Relaxed structures: Ge2Bi2Te5

Biaxial strain was applied to Ge2Bi2Te5 in the (001) plane. Positive strain is tensile. Indices refer to the conventional cell of the ordered crystal (Cm). The atoms and the rest of the lattice relaxed, so that the only stress is the imposed one.

Ge2Bi2Te5 (Cm), -0.8% biaxial strain in the (001) plane, relaxed in PBE (GPAW):
{"group": "Cm", "cell": {"a": 13.717, "b": 6.147, "c": 9.724, "beta": 133.33}, "sites": [["Bi", "2a", 0.1764, 0.5, 0.7832], ["Bi", "2a", 0.3136, 0, 0.209], ["Ge", "2a", 0.077, 0, 0.3573], ["Ge", "2a", 0.4874, 0, 0.9775], ["Te", "2a", 0.0068, 0, 0.0162], ["Te", "2a", 0.1084, 0.5, 0.4044], ["Te", "2a", 0.2217, 0, 0.8181], ["Te", "2a", 0.3109, 0.5, 0.2165], ["Te", "2a", 0.3978, 0, 0.6179]]}

Ge2Bi2Te5 (Cm), -0.8% biaxial strain in the (001) plane, relaxed in LDA (CP2K):
{"group": "Cm", "cell": {"a": 13.381, "b": 6.036, "c": 9.484, "beta": 133.9}, "sites": [["Bi", "2a", 0.1812, 0.5, 0.7928], ["Bi", "2a", 0.317, 0, 0.2078], ["Ge", "2a", 0.0806, 0, 0.3597], ["Ge", "2a", 0.4849, 0, 0.977], ["Te", "2a", 0.004, 0, 0.0097], ["Te", "2a", 0.116, 0.5, 0.4083], ["Te", "2a", 0.2115, 0, 0.8044], ["Te", "2a", 0.3116, 0.5, 0.2273], ["Te", "2a", 0.3929, 0, 0.6129]]}

Ge2Bi2Te5 (Cm), +0.8% biaxial strain in the (001) plane, relaxed in PBE (GPAW):
{"group": "Cm", "cell": {"a": 13.938, "b": 6.247, "c": 9.799, "beta": 134.2}, "sites": [["Bi", "2a", 0.1774, 0.5, 0.7862], ["Bi", "2a", 0.3128, 0, 0.2072], ["Ge", "2a", 0.0769, 0, 0.3564], ["Ge", "2a", 0.4864, 0, 0.9773], ["Te", "2a", 0.0058, 0, 0.0154], ["Te", "2a", 0.1045, 0.5, 0.4033], ["Te", "2a", 0.2221, 0, 0.8168], ["Te", "2a", 0.3137, 0.5, 0.218], ["Te", "2a", 0.4004, 0, 0.6195]]}

Ge2Bi2Te5 (Cm), +0.8% biaxial strain in the (001) plane, relaxed in LDA (CP2K):
{"group": "Cm", "cell": {"a": 13.566, "b": 6.133, "c": 9.568, "beta": 134.72}, "sites": [["Bi", "2a", 0.1819, 0.5, 0.5688], ["Bi", "2a", 0.3164, 0, 0.4259], ["Ge", "2a", 0.0816, 0, 0.8038], ["Ge", "2a", 0.4847, 0, 0.9918], ["Te", "2a", 0.0025, 0, 0.9967], ["Te", "2a", 0.1126, 0.5, 0.8179], ["Te", "2a", 0.2122, 0, 0.6203], ["Te", "2a", 0.3139, 0.5, 0.4004], ["Te", "2a", 0.3942, 0, 0.1745]]}

Ge2Bi2Te5 (Cm), +1.6% biaxial strain in the (001) plane, relaxed in PBE (GPAW):
{"group": "Cm", "cell": {"a": 14.005, "b": 6.296, "c": 9.835, "beta": 134.43}, "sites": [["Bi", "2a", 0.1782, 0.5, 0.5684], ["Bi", "2a", 0.3127, 0, 0.4187], ["Ge", "2a", 0.0769, 0, 0.7978], ["Ge", "2a", 0.4855, 0, 0.994], ["Te", "2a", 0.0048, 0, 0.9952], ["Te", "2a", 0.1026, 0.5, 0.8027], ["Te", "2a", 0.2221, 0, 0.628], ["Te", "2a", 0.3154, 0.5, 0.4119], ["Te", "2a", 0.4018, 0, 0.1833]]}

Ge2Bi2Te5 (Cm), +1.6% biaxial strain in the (001) plane, relaxed in LDA (CP2K):
{"group": "Cm", "cell": {"a": 13.522, "b": 6.182, "c": 9.612, "beta": 134.53}, "sites": [["Bi", "2a", 0.1822, 0.5, 0.5684], ["Bi", "2a", 0.316, 0, 0.426], ["Ge", "2a", 0.0819, 0, 0.8046], ["Ge", "2a", 0.4846, 0, 0.9917], ["Te", "2a", 0.0016, 0, 0.9955], ["Te", "2a", 0.111, 0.5, 0.8149], ["Te", "2a", 0.2127, 0, 0.6213], ["Te", "2a", 0.3151, 0.5, 0.4025], ["Te", "2a", 0.3948, 0, 0.1752]]}

Ge2Bi2Te5 (Cm), +1.6% biaxial strain in the (001) plane, other dimensions held, relaxed in PBE (GPAW):
{"group": "Cm", "cell": {"a": 14.048, "b": 6.296, "c": 9.837, "beta": 134.25}, "sites": [["Bi", "2a", 0.1777, 0.5, 0.7867], ["Bi", "2a", 0.3124, 0, 0.2069], ["Ge", "2a", 0.075, 0, 0.3546], ["Ge", "2a", 0.4857, 0, 0.9768], ["Te", "2a", 0.0059, 0, 0.0159], ["Te", "2a", 0.1015, 0.5, 0.4017], ["Te", "2a", 0.2238, 0, 0.8184], ["Te", "2a", 0.3147, 0.5, 0.2172], ["Te", "2a", 0.4033, 0, 0.6218]]}

Ge2Bi2Te5 (Cm), +1.6% biaxial strain in the (001) plane, other dimensions held, relaxed in LDA (CP2K):
{"group": "Cm", "cell": {"a": 13.615, "b": 6.182, "c": 9.6, "beta": 134.46}, "sites": [["Bi", "2a", 0.181, 0.5, 0.5678], ["Bi", "2a", 0.3153, 0, 0.4245], ["Ge", "2a", 0.0801, 0, 0.8022], ["Ge", "2a", 0.4846, 0, 0.9916], ["Te", "2a", 0.0028, 0, 0.9965], ["Te", "2a", 0.1095, 0.5, 0.8132], ["Te", "2a", 0.2149, 0, 0.6235], ["Te", "2a", 0.3154, 0.5, 0.4038], ["Te", "2a", 0.3965, 0, 0.177]]}
